Relaxed structures: CsK2CdF5

Films of CsK2CdF5 were cut with (010) or (100) faces. Each has the bulk's composition, and bare surfaces. Indices refer to the conventional cell of the ordered crystal (Immm). The in-plane lattice was held at the bulk's, and all atoms relaxed.

CsK2CdF5 (Immm), relaxed in HSE06:
{"group": "Immm", "cell": {"a": 4.4, "b": 6.5, "c": 12.576}, "sites": [["Cd", "2c", 0, 0, 0.5], ["Cs", "2a", 0, 0, 0], ["F", "2d", 0, 0.5, 0], ["F", "8l", 0, 0.2326, 0.3687], ["K", "4j", 0, 0.5, 0.2144]]}

The (010) surface of CsK2CdF5 (Immm), 9.6 Å film, relaxed in HSE06:
27
Lattice="4.4042 0 0 0 12.5825 0 0 0 22.3832" pbc="T T F"
F 2.202 1.91 6.732
F 2.202 10.673 6.732
Cd 2.202 0 7.83
K 0 2.521 7.87
K 0 10.062 7.87
F 0 0 8.106
Cs 2.202 6.291 8.176
F 2.202 1.634 9.514
F 0 4.777 9.54
F 0 7.805 9.54
F 2.202 10.949 9.514
Cs 0 0 11.192
K 2.202 3.432 11.192
Cd 0 6.291 11.192
F 2.202 6.291 11.192
K 2.202 9.15 11.192
F 0 4.777 12.843
F 0 7.805 12.843
F 2.202 1.634 12.869
F 2.202 10.949 12.869
Cs 2.202 6.291 14.207
F 0 0 14.278
K 0 2.521 14.513
K 0 10.062 14.513
Cd 2.202 0 14.554
F 2.202 1.91 15.651
F 2.202 10.673 15.651

The (010) surface of CsK2CdF5 (Immm), 9.6 Å film, relaxed in PBEsol:
27
Lattice="4.3635 0 0 0 12.4758 0 0 0 22.3832" pbc="T T F"
F 2.182 1.899 6.778
F 2.182 10.576 6.778
Cd 2.182 0 7.874
K 0 2.491 7.916
K 0 9.985 7.916
F 0 0 8.187
Cs 2.182 6.238 8.237
F 2.182 1.627 9.545
F 0 4.73 9.546
F 0 7.745 9.546
F 2.182 10.848 9.545
Cs 0 0 11.192
K 2.182 3.416 11.192
Cd 0 6.238 11.192
F 2.182 6.238 11.192
K 2.182 9.06 11.192
F 2.182 1.627 12.838
F 0 4.73 12.837
F 0 7.745 12.837
F 2.182 10.848 12.838
Cs 2.182 6.238 14.146
F 0 0 14.196
Cd 2.182 0 14.509
K 0 2.491 14.467
K 0 9.985 14.467
F 2.182 1.899 15.605
F 2.182 10.576 15.605

The (010) surface of CsK2CdF5 (Immm), 9.6 Å film, relaxed in r2SCAN:
27
Lattice="4.3667 0 0 0 12.498 0 0 0 22.3832" pbc="T T F"
F 2.183 1.915 6.766
F 2.183 10.583 6.766
Cd 2.183 0 7.85
K 0 2.509 7.933
K 0 9.989 7.933
F 0 0 8.147
Cs 2.183 6.249 8.18
F 2.183 1.629 9.53
F 2.183 10.869 9.53
F 0 4.727 9.558
F 0 7.771 9.558
Cs 0 0 11.192
K 2.183 3.44 11.192
Cd 0 6.249 11.192
F 2.183 6.249 11.192
K 2.183 9.058 11.192
F 0 4.727 12.825
F 0 7.771 12.825
F 2.183 1.629 12.853
F 2.183 10.869 12.853
F 0 0 14.236
Cs 2.183 6.249 14.203
K 0 2.509 14.45
K 0 9.989 14.45
Cd 2.183 0 14.533
F 2.183 1.915 15.617
F 2.183 10.583 15.617

The (100) surface of CsK2CdF5 (Immm), 8.7 Å film, relaxed in HSE06:
36
Lattice="12.5825 0 0 0 6.4961 0 0 0 19.5452" pbc="T T F"
F 6.291 0 6.246
K 3.437 0 6.565
K 9.145 0 6.565
Cd 0 3.248 6.63
F 1.602 1.767 6.732
F 10.98 1.767 6.732
Cs 6.291 3.248 6.746
F 1.602 4.729 6.732
F 10.98 4.729 6.732
Cd 6.291 0 8.458
F 4.625 1.519 8.499
F 7.958 1.519 8.499
F 4.625 4.977 8.499
F 7.958 4.977 8.499
Cs 0 0 8.572
K 2.66 3.248 8.747
K 9.922 3.248 8.747
F 0 3.248 8.887
F 6.291 0 10.658
K 3.631 0 10.799
K 8.952 0 10.799
F 1.667 1.729 11.046
F 10.916 1.729 11.046
Cs 6.291 3.248 10.974
F 1.667 4.767 11.046
F 10.916 4.767 11.046
Cd 0 3.248 11.087
Cs 0 0 12.799
F 4.689 1.481 12.813
F 7.894 1.481 12.813
F 4.689 5.015 12.813
F 7.894 5.015 12.813
Cd 6.291 0 12.915
K 2.854 3.248 12.98
K 9.729 3.248 12.98
F 0 3.248 13.299

The (100) surface of CsK2CdF5 (Immm), 8.7 Å film, relaxed in PBEsol:
36
Lattice="12.4758 0 0 0 6.3791 0 0 0 19.5452" pbc="T T F"
F 6.238 0 6.257
K 3.431 0 6.592
K 9.045 0 6.592
Cd 0 3.19 6.651
F 1.598 1.719 6.77
F 10.877 1.719 6.77
Cs 6.238 3.19 6.812
F 1.598 4.66 6.77
F 10.877 4.66 6.77
Cd 6.238 0 8.459
F 4.573 1.506 8.515
F 7.903 1.506 8.515
F 4.573 4.873 8.515
F 7.903 4.873 8.515
Cs 0 0 8.586
K 2.616 3.19 8.771
K 9.859 3.19 8.771
F 0 3.19 8.9
F 6.238 0 10.645
K 3.621 0 10.775
K 8.854 0 10.775
F 1.665 1.683 11.03
F 10.811 1.683 11.03
Cs 6.238 3.19 10.959
F 1.665 4.696 11.03
F 10.811 4.696 11.03
Cd 0 3.19 11.086
Cs 0 0 12.733
F 4.639 1.47 12.776
F 7.836 1.47 12.776
F 4.639 4.909 12.776
F 7.836 4.909 12.776
Cd 6.238 0 12.894
K 2.807 3.19 12.953
K 9.669 3.19 12.953
F 0 3.19 13.289

The (100) surface of CsK2CdF5 (Immm), 8.7 Å film, relaxed in r2SCAN:
36
Lattice="12.498 0 0 0 6.4174 0 0 0 19.5452" pbc="T T F"
F 6.249 0 6.259
K 3.432 0 6.594
K 9.066 0 6.594
Cd 0 3.209 6.646
F 1.605 1.739 6.767
F 10.893 1.739 6.767
Cs 6.249 3.209 6.752
F 1.605 4.679 6.767
F 10.893 4.679 6.767
Cd 6.249 0 8.466
F 4.586 1.509 8.524
F 7.912 1.509 8.524
F 4.586 4.909 8.524
F 7.912 4.909 8.524
Cs 0 0 8.635
K 2.627 3.209 8.778
K 9.871 3.209 8.778
F 0 3.209 8.892
F 6.249 0 10.653
K 3.622 0 10.767
K 8.876 0 10.767
Cs 6.249 3.209 10.91
F 1.663 1.7 11.022
F 10.835 1.7 11.022
F 1.663 4.717 11.022
F 10.835 4.717 11.022
Cd 0 3.209 11.079
Cs 0 0 12.793
F 4.644 1.47 12.778
F 7.854 1.47 12.778
F 4.644 4.947 12.778
F 7.854 4.947 12.778
Cd 6.249 0 12.899
K 2.817 3.209 12.952
K 9.681 3.209 12.952
F 0 3.209 13.286
